Relaxed structures: MgPt2In

In MgPt2In, one Pt atom in 16 was replaced by Fe or Ag. All runs used one cell of 32 atoms, in which the atoms and the lattice relaxed.

MgPt2In (P4/mmm), relaxed in r2SCAN+rVV10:
{"group": "P4/mmm", "cell": {"a": 4.164, "c": 3.763}, "sites": [["In", "1c", 0.5, 0.5, 0], ["Mg", "1a", 0, 0, 0], ["Pt", "2e", 0, 0.5, 0.5]]}

Fe substituting for Pt in MgPt2In (P4/mmm), 1 in 16, spin-polarized, relaxed in r2SCAN:
{"group": "Immm", "cell": {"a": 8.359, "b": 8.398, "c": 15.028}, "sites": [["Fe", "2d", 0, 0.5, 0], ["In", "8m", 0.2478, 0.5, 0.1248], ["In", "8m", 0.2484, 0.5, 0.3755], ["Mg", "8l", 0, 0.2479, 0.1268], ["Mg", "8l", 0, 0.2498, 0.3761], ["Pt", "2a", 0, 0, 0], ["Pt", "2b", 0, 0.5, 0.5], ["Pt", "2c", 0, 0, 0.5], ["Pt", "4i", 0, 0, 0.2512], ["Pt", "4j", 0, 0.5, 0.2486], ["Pt", "8k", 0.25, 0.25, 0.25], ["Pt", "8n", 0.2445, 0.2536, 0]]}

Fe substituting for Pt in MgPt2In (P4/mmm), 1 in 16, spin-polarized, relaxed in PBEsol:
{"group": "Immm", "cell": {"a": 8.269, "b": 8.316, "c": 15.097}, "sites": [["Fe", "2d", 0, 0.5, 0], ["In", "8m", 0.2461, 0.5, 0.1243], ["In", "8m", 0.2492, 0.5, 0.3755], ["Mg", "8l", 0, 0.2488, 0.1265], ["Mg", "8l", 0, 0.2491, 0.3761], ["Pt", "2a", 0, 0, 0], ["Pt", "2b", 0, 0.5, 0.5], ["Pt", "2c", 0, 0, 0.5], ["Pt", "4i", 0, 0, 0.2514], ["Pt", "4j", 0, 0.5, 0.2499], ["Pt", "8k", 0.25, 0.25, 0.25], ["Pt", "8n", 0.2441, 0.2539, 0]]}

Fe substituting for Pt in MgPt2In (P4/mmm), 1 in 16, spin-polarized, relaxed in r2SCAN+rVV10:
{"group": "Immm", "cell": {"a": 8.319, "b": 8.358, "c": 14.991}, "sites": [["Fe", "2d", 0, 0.5, 0], ["In", "8m", 0.2477, 0.5, 0.1247], ["In", "8m", 0.2485, 0.5, 0.3754], ["Mg", "8l", 0, 0.2481, 0.1266], ["Mg", "8l", 0, 0.2498, 0.376], ["Pt", "2a", 0, 0, 0], ["Pt", "2b", 0, 0.5, 0.5], ["Pt", "2c", 0, 0, 0.5], ["Pt", "4i", 0, 0, 0.2512], ["Pt", "4j", 0, 0.5, 0.2487], ["Pt", "8k", 0.25, 0.25, 0.25], ["Pt", "8n", 0.2448, 0.2534, 0]]}

Ag substituting for Pt in MgPt2In (P4/mmm), 1 in 16, relaxed in r2SCAN:
{"group": "Immm", "cell": {"a": 8.411, "b": 8.434, "c": 15.017}, "sites": [["Ag", "2a", 0, 0, 0], ["In", "8l", 0, 0.2482, 0.3756], ["In", "8l", 0, 0.253, 0.1265], ["Mg", "8m", 0.246, 0.5, 0.3725], ["Mg", "8m", 0.2489, 0, 0.3753], ["Pt", "2b", 0, 0.5, 0.5], ["Pt", "2c", 0, 0, 0.5], ["Pt", "2d", 0, 0.5, 0], ["Pt", "4i", 0, 0, 0.2483], ["Pt", "4j", 0, 0.5, 0.2504], ["Pt", "8k", 0.25, 0.25, 0.25], ["Pt", "8n", 0.2486, 0.2491, 0]]}

Ag substituting for Pt in MgPt2In (P4/mmm), 1 in 16, relaxed in PBEsol:
{"group": "Immm", "cell": {"a": 8.331, "b": 8.348, "c": 15.1}, "sites": [["Ag", "2a", 0, 0, 0], ["In", "8l", 0, 0.2486, 0.3755], ["In", "8l", 0, 0.2529, 0.1265], ["Mg", "8m", 0.2466, 0.5, 0.3728], ["Mg", "8m", 0.2491, 0, 0.3752], ["Pt", "2b", 0, 0.5, 0.5], ["Pt", "2c", 0, 0, 0.5], ["Pt", "2d", 0, 0.5, 0], ["Pt", "4i", 0, 0, 0.2489], ["Pt", "4j", 0, 0.5, 0.2504], ["Pt", "8k", 0.25, 0.25, 0.25], ["Pt", "8n", 0.2487, 0.2493, 0]]}

Ag substituting for Pt in MgPt2In (P4/mmm), 1 in 16, relaxed in r2SCAN+rVV10:
{"group": "Immm", "cell": {"a": 8.362, "b": 8.382, "c": 15.009}, "sites": [["Ag", "2a", 0, 0, 0], ["In", "8l", 0, 0.2483, 0.3756], ["In", "8l", 0, 0.2529, 0.1265], ["Mg", "8m", 0.2462, 0.5, 0.3726], ["Mg", "8m", 0.249, 0, 0.3753], ["Pt", "2b", 0, 0.5, 0.5], ["Pt", "2c", 0, 0, 0.5], ["Pt", "2d", 0, 0.5, 0], ["Pt", "4i", 0, 0, 0.2485], ["Pt", "4j", 0, 0.5, 0.2504], ["Pt", "8k", 0.25, 0.25, 0.25], ["Pt", "8n", 0.2487, 0.2492, 0]]}
